Crystal record: TaNb2In (P2/m)

TaNb2In was built from Nb (Im-3m) by relaxing it anew from a structure of space group Fd-3m, then replacing 50% of the Nb by Ta in an ordered pattern, then making a 1 + 1 superlattice of Ta and In (11-20) planes ({110} on the underlying cubic axes).

The geometry is from r2SCAN (our DFT code, 500 eV cutoff) under symmetry constraints. Values from the hybrid HSE06 (our DFT code), PBEsol (our DFT code) and the machine-learned potential SevenNet-l3i5 follow a separate relaxation.

Computing times, on virtual CPUs of a shared AMD EPYC server
Method | k-points | One run
r2SCAN (our DFT code) | 6×6×4 | 1.7 min on 1 CPU
r2SCAN (VASP) | 6×6×4 | not given
PBEsol (our DFT code) | 6×6×4 | 66 s on 1 CPU
r2SCAN-L (VASP) | 6×6×4 | not given
r2SCAN+SOC (our DFT code) | 6×6×4 | 2.6 min on 4 CPUs
HSE06 (our DFT code) | 6×6×4 | 67 s on 8 CPUs
SevenNet-l3i5 | n/a | under 1 s on 1 CPU
One run is the wall time to compute the 12-atom cell from scratch, at fixed geometry with those k-points, plus any analysis of its bands, orbitals and charges, which differs between methods.

HSE06 tends to make a metal's bands too wide and its moments too large, so a GGA is often nearer to measurement. The density of states is a broadened average over interpolated bands, and can be 20% or more from the value at the Fermi level itself.

data_TaNb2In
_symmetry_space_group_name_H-M 'P2/m'
_symmetry_Int_Tables_number 10
_cell_length_a 5.608
_cell_length_b 5.294
_cell_length_c 7.855
_cell_angle_alpha 90
_cell_angle_beta 92.91
_cell_angle_gamma 90
loop_
_atom_site_label
_atom_site_fract_x
_atom_site_fract_y
_atom_site_fract_z
In1 0.7365 0 0.1371
Ta1 0.2655 0.5 0.6202
Nb1 0.2519 0.2635 0.2524
In2 0 0 0.5
Ta2 0.5 0.5 0
Nb2 0.5 0 0.5
Nb3 0 0.5 0

Method | Formation energy (eV/atom) | Volume per atom (Å³) | Bulk modulus (GPa) | Density of states within 0.4 eV of E_F (states/eV per atom)
r2SCAN | 0.191 | 19.41 | n/a | 0.66
HSE06 | 0.173 | 19.29 | n/a | 0.52
PBEsol | 0.220 | 18.95 | n/a | 0.72
SevenNet-l3i5 | 0.325 | 19.49 | 157 | n/a

It has no band gap in r2SCAN, and the states at the Fermi level are mainly Nb d and Ta d. It has none in HSE06 either.

At 0 K, SevenNet-l3i5 finds it unstable, with imaginary vibration at the zone centre (down to 31i cm⁻¹). In r2SCAN it is unstable against its elements.